RbAgZrF6 (P312)

This crystal was derived from CsLiZrF6 (P312) by replacing Cs by Rb, then replacing Li by Ag.

Structure relaxed by r2SCAN in our DFT code. Also run on that structure: the hybrid HSE06 (VASP) and the hybrid PBE0+SOC (our DFT code). Relaxed separately: PBEsol (our DFT code).

Computing times, on virtual CPUs of a shared AMD EPYC server
Method | k-points | One run
r2SCAN (our DFT code) | 6×6×5 | 44 s on 1 CPU
PBEsol (our DFT code) | 6×6×5 | 25 s on 1 CPU
SCAN (GPAW) | 6×6×5 | not given
TASK (VASP) | 6×6×5 | not given
HSE06 (VASP) | 3×3×3 | not given
PBE0+SOC (our DFT code) | 3×3×3 | 3 min on 2 CPUs
HSE06+BSE (VASP) | 4×4×3 | not given
One run is the wall time to compute the 9-atom cell from scratch, at fixed geometry with those k-points, plus any analysis of its bands, orbitals and charges, which differs between methods. The time of a method with +BSE in its name includes its semilocal bands and screening, but not the run whose gap it borrows.

PBE0 is a global hybrid on PBE. PBE0 typically makes a semiconductor's gap 0.5 eV too wide.

Band gap (eV): r2SCAN gives 3.89, HSE06 gives 5.39, PBEsol gives 3.32, PBE0+SOC gives 6.08
Formation energy (eV/atom): r2SCAN gives −3.192, PBEsol gives −2.927
Volume per atom (Å³): r2SCAN gives 20.07, PBEsol gives 20.07
Mean static permittivity: PBEsol gives 7.3
Bulk modulus (GPa): PBEsol gives 21
Harmonic-mean electron mass (m_e): r2SCAN gives 0.726, PBEsol gives 0.726
Mean electronic permittivity: r2SCAN gives 2.04, PBEsol gives 2.13
Shear modulus (GPa): PBEsol gives 7

In r2SCAN the gap is nearly direct; the valence edge is mainly Ag d; the conduction edge is mainly Ag s and Rb s. TASK in the program VASP disagrees on the harmonic-mean electron mass, giving 1.496 m_e. Local-orbital LDA in the program SIESTA disagrees on the volume per atom, giving 17.09 Å³. Excitons were added by the Bethe-Salpeter equation (HSE06+BSE, in VASP), on PBEsol bands moved rigidly to the gap of HSE06. In tests, such excitons' binding energies lay up to 35% above those of published calculations. The ions are held still. In a polar crystal their screening weakens the real binding, at times severalfold if it is well under 1 eV. In HSE06+BSE, the lowest direct exciton's binding energy is 3.13 eV. The binding energy counts from the smallest direct gap, and that exciton is dark or weak.

At 0 K, r2SCAN finds a vibration that is very soft or unstable, though PBEsol finds no imaginary vibration at the zone centre.

The crystal is trigonal (P312). Its primitive cell in extended XYZ format, in Å:
9
Lattice="6.1074 0 0 -3.0537 5.2892 0 0 0 5.592" pbc="T T T"
Ag 0 3.526 2.796
F 2.28 0.284 1.659
F 4.722 1.832 1.659
F 2.16 3.173 1.659
F 3.948 3.173 3.933
F 3.828 0.284 3.933
F 1.386 1.832 3.933
Zr 3.054 1.763 2.796
Rb 0 0 0

Rb has 6 F at 2.83 Å; Zr has 6 F at 2.02 Å; Ag has 6 F at 2.47 Å.